Computed properties of Ru5Pt (Pmmn)

The starting structure is that of Ru (P6_3/mmc), with 1/6 of the Ru replaced by Pt in one ordered arrangement.

VASP relaxed the cell in r2SCAN, with PBE PAW potentials (Ru_pv, Pt), a 450 eV cutoff, Gaussian smearing of 0.1 eV. A copy was also relaxed with PBEsol (VASP) and the machine-learned potential SevenNet-0.

Computing times, on virtual CPUs of a shared Intel Xeon server
Method | k-points | One run
r2SCAN (VASP) | 11×2×6 | 1.7 min on 8 CPUs
PBEsol (VASP) | 11×2×6 | 2.9 min on 2 CPUs
SevenNet-0 | n/a | under 1 s on 1 CPU
One run is the wall time to compute the 12-atom cell from scratch, at fixed geometry with those k-points, plus any analysis of its bands, orbitals and charges, which differs between methods.

The density of states is a broadened average over interpolated bands, and can be 20% or more from the value at the Fermi level itself.

The crystal is orthorhombic (Pmmn). Its primitive cell in extended XYZ format, in Å:
12
Lattice="2.7242 0 0 0 12.9301 0 0 0 4.7116" pbc="T T T"
Ru 0 6.465 4.315
Ru 1.362 4.28 0.384
Ru 0 2.185 4.328
Ru 1.362 0 0.397
Ru 0 10.745 4.328
Ru 1.362 8.65 0.384
Ru 0 4.261 2.751
Ru 1.362 2.204 1.961
Ru 1.362 10.726 1.961
Ru 0 8.669 2.751
Pt 1.362 6.465 1.96
Pt 0 0 2.752

At 0 K, PBEsol finds no imaginary vibration at the zone centre, though SevenNet-0 finds it unstable, with imaginary vibration at the zone centre (down to 89i cm⁻¹).

Property | r2SCAN | PBEsol | SevenNet-0
Formation energy (eV/atom) | 0.011 | 0.008 | 0.020
Volume per atom (Å³) | 13.83 | 13.58 | 14.31
Bulk modulus (GPa) | n/a | 339 | n/a
Density of states within 0.4 eV of E_F (states/eV per atom) | 0.92 | 0.93 | n/a
Shear modulus (GPa) | n/a | 178 | n/a
Debye temperature from elasticity (K) | n/a | 491 | n/a
Highest phonon at Γ (cm⁻¹) | n/a | 265 | 235

It has no band gap in r2SCAN, and the states at the Fermi level are mainly Ru d.